Tetragonal Nb4CN2 from first principles

The starting structure is that of Nb4N3 (I4/mmm), with 1/3 of the N replaced by C in one ordered arrangement.

Structure relaxed by PBEsol in a DFT program. Relaxed separately: the machine-learned potential PET-OMat-S.

Computing times, on virtual CPUs of a shared Intel Xeon (Granite Rapids) server
Method | k-points | One run
PBEsol | 12×12×12 | 2.3 min on 1 CPU
r2SCAN+SOC | 12×12×12 | 7.7 min on 2 CPUs
PET-OMat-S | n/a | under 1 s on 1 CPU
One run is the wall time to compute the 7-atom cell from scratch, at fixed geometry with those k-points, plus any analysis of its bands, orbitals and charges, which differs between methods.

The density of states is a broadened average over interpolated bands, and can be 20% or more from the value at the Fermi level itself. The formation energy's elemental references include diamond-cubic C.

Property | PBEsol | PET-OMat-S
Formation energy (eV/atom) | −0.975 | −0.819
Volume per atom (Å³) | 11.91 | 12.43
Bulk modulus (GPa) | 290 | 249
Density of states at E_F (states/eV per atom) | 0.47 | n/a
Shear modulus (GPa) | 158 | 134
Highest phonon at Γ (cm⁻¹) | 630 | 605

It has no band gap in PBEsol, and the states at the Fermi level are mainly Nb d.

At 0 K, PBEsol finds no imaginary vibration at the zone centre.

The crystal is tetragonal (I-4m2). Its primitive cell in POSCAR format:
Nb4CN2
1.0
-2.1894 -2.1894 4.3472
2.1894 2.1894 4.3472
-2.1894 2.1894 -4.3472
C N Nb
1 2 4
Direct
0.25 0.75 0.5
0.75 0.25 0.5
0 0 0
0.4988 0.9988 0.5
0.7551 0.7551 0
0.2449 0.2449 0
0.0012 0.5012 0.5